Relaxed structures: BaIrPtGa2

One point defect at a time was put into BaIrPtGa2: Ga vacancy (5-fold site); Ga-on-Ir antisite; Pt-on-Ir antisite. The perfect cell has 30 atoms. Its lattice was held, and the atoms relaxed.

A neutral Ga vacancy (5-fold site) in BaIrPtGa2 (P4/nmm), 30-atom cell, relaxed in r2SCAN:
{"group": "Cmm2", "cell": {"a": 6.243, "b": 18.728, "c": 10.543}, "sites": [["Ba", "2a", 0, 0, 0.2527], ["Ba", "2b", 0, 0.5, 0.7602], ["Ba", "4e", 0, 0.1578, 0.7666], ["Ba", "4e", 0, 0.3341, 0.231], ["Ga", "2b", 0, 0.5, 0.1156], ["Ga", "4c", 0.25, 0.25, 0.5039], ["Ga", "4e", 0, 0.166, 0.1128], ["Ga", "4e", 0, 0.3407, 0.9036], ["Ga", "8f", 0.2359, 0.4095, 0.4958], ["Ir", "4c", 0.25, 0.25, 0.9981], ["Ir", "8f", 0.2251, 0.0741, 0.9999], ["Pt", "2a", 0, 0, 0.5777], ["Pt", "2b", 0, 0.5, 0.377], ["Pt", "4e", 0, 0.1707, 0.374], ["Pt", "4e", 0, 0.3304, 0.6357]]}

A neutral Ga vacancy (5-fold site) in BaIrPtGa2 (P4/nmm), 30-atom cell, relaxed in PBEsol:
{"group": "Cmm2", "cell": {"a": 6.186, "b": 18.557, "c": 10.45}, "sites": [["Ba", "2a", 0, 0, 0.2549], ["Ba", "2b", 0, 0.5, 0.7573], ["Ba", "4e", 0, 0.1582, 0.7667], ["Ba", "4e", 0, 0.334, 0.2298], ["Ga", "2b", 0, 0.5, 0.1224], ["Ga", "4c", 0.25, 0.25, 0.5042], ["Ga", "4e", 0, 0.166, 0.1157], ["Ga", "4e", 0, 0.3414, 0.9001], ["Ga", "8f", 0.2356, 0.4088, 0.4963], ["Ir", "4c", 0.25, 0.25, 0.9975], ["Ir", "8f", 0.2218, 0.0721, 0.9981], ["Pt", "2a", 0, 0, 0.5793], ["Pt", "2b", 0, 0.5, 0.3765], ["Pt", "4e", 0, 0.1707, 0.371], ["Pt", "4e", 0, 0.33, 0.6401]]}

A neutral Ga-on-Ir antisite in BaIrPtGa2 (P4/nmm), 30-atom cell, relaxed in r2SCAN:
{"group": "C222", "cell": {"a": 6.243, "b": 18.728, "c": 10.543}, "sites": [["Ba", "4k", 0.25, 0.25, 0.2395], ["Ba", "8l", 0.2495, 0.0847, 0.7545], ["Ga", "2a", 0, 0, 0], ["Ga", "2c", 0, 0.5, 0.5], ["Ga", "2d", 0, 0, 0.5], ["Ga", "4h", 0, 0.1684, 0.5], ["Ga", "4h", 0, 0.3319, 0.5], ["Ga", "4k", 0.25, 0.25, 0.8896], ["Ga", "8l", 0.2439, 0.4163, 0.1235], ["Ir", "2b", 0, 0.5, 0], ["Ir", "4g", 0, 0.1638, 0], ["Ir", "4g", 0, 0.3366, 0], ["Pt", "4k", 0.25, 0.25, 0.6286], ["Pt", "8l", 0.2497, 0.4158, 0.3776]]}

A neutral Ga-on-Ir antisite in BaIrPtGa2 (P4/nmm), 30-atom cell, relaxed in PBEsol:
{"group": "C222", "cell": {"a": 6.186, "b": 18.557, "c": 10.45}, "sites": [["Ba", "4k", 0.25, 0.25, 0.2384], ["Ba", "8l", 0.2497, 0.0848, 0.7546], ["Ga", "2a", 0, 0, 0], ["Ga", "2c", 0, 0.5, 0.5], ["Ga", "2d", 0, 0, 0.5], ["Ga", "4h", 0, 0.1688, 0.5], ["Ga", "4h", 0, 0.3315, 0.5], ["Ga", "4k", 0.25, 0.25, 0.8869], ["Ga", "8l", 0.244, 0.4163, 0.1265], ["Ir", "2b", 0, 0.5, 0], ["Ir", "4g", 0, 0.1635, 0], ["Ir", "4g", 0, 0.3368, 0], ["Pt", "4k", 0.25, 0.25, 0.6314], ["Pt", "8l", 0.2498, 0.4157, 0.3763]]}

A neutral Pt-on-Ir antisite in BaIrPtGa2 (P4/nmm), 30-atom cell, relaxed in r2SCAN:
{"group": "C222", "cell": {"a": 6.243, "b": 18.728, "c": 10.543}, "sites": [["Ba", "4k", 0.25, 0.25, 0.2427], ["Ba", "8l", 0.2496, 0.0836, 0.7582], ["Ga", "2c", 0, 0.5, 0.5], ["Ga", "2d", 0, 0, 0.5], ["Ga", "4h", 0, 0.1662, 0.5], ["Ga", "4h", 0, 0.3338, 0.5], ["Ga", "4k", 0.25, 0.25, 0.8842], ["Ga", "8l", 0.2455, 0.4149, 0.1161], ["Ir", "2b", 0, 0.5, 0], ["Ir", "4g", 0, 0.1667, 0], ["Ir", "4g", 0, 0.3323, 0], ["Pt", "2a", 0, 0, 0], ["Pt", "4k", 0.25, 0.25, 0.6246], ["Pt", "8l", 0.25, 0.0831, 0.3738]]}

A neutral Pt-on-Ir antisite in BaIrPtGa2 (P4/nmm), 30-atom cell, relaxed in PBEsol:
{"group": "C222", "cell": {"a": 6.186, "b": 18.557, "c": 10.45}, "sites": [["Ba", "4k", 0.25, 0.25, 0.2421], ["Ba", "8l", 0.2499, 0.0836, 0.7588], ["Ga", "2c", 0, 0.5, 0.5], ["Ga", "2d", 0, 0, 0.5], ["Ga", "4h", 0, 0.1662, 0.5], ["Ga", "4h", 0, 0.3338, 0.5], ["Ga", "4k", 0.25, 0.25, 0.8806], ["Ga", "8l", 0.2459, 0.415, 0.1189], ["Ir", "2b", 0, 0.5, 0], ["Ir", "4g", 0, 0.1668, 0], ["Ir", "4g", 0, 0.3322, 0], ["Pt", "2a", 0, 0, 0], ["Pt", "4k", 0.25, 0.25, 0.6265], ["Pt", "8l", 0.2499, 0.0831, 0.372]]}
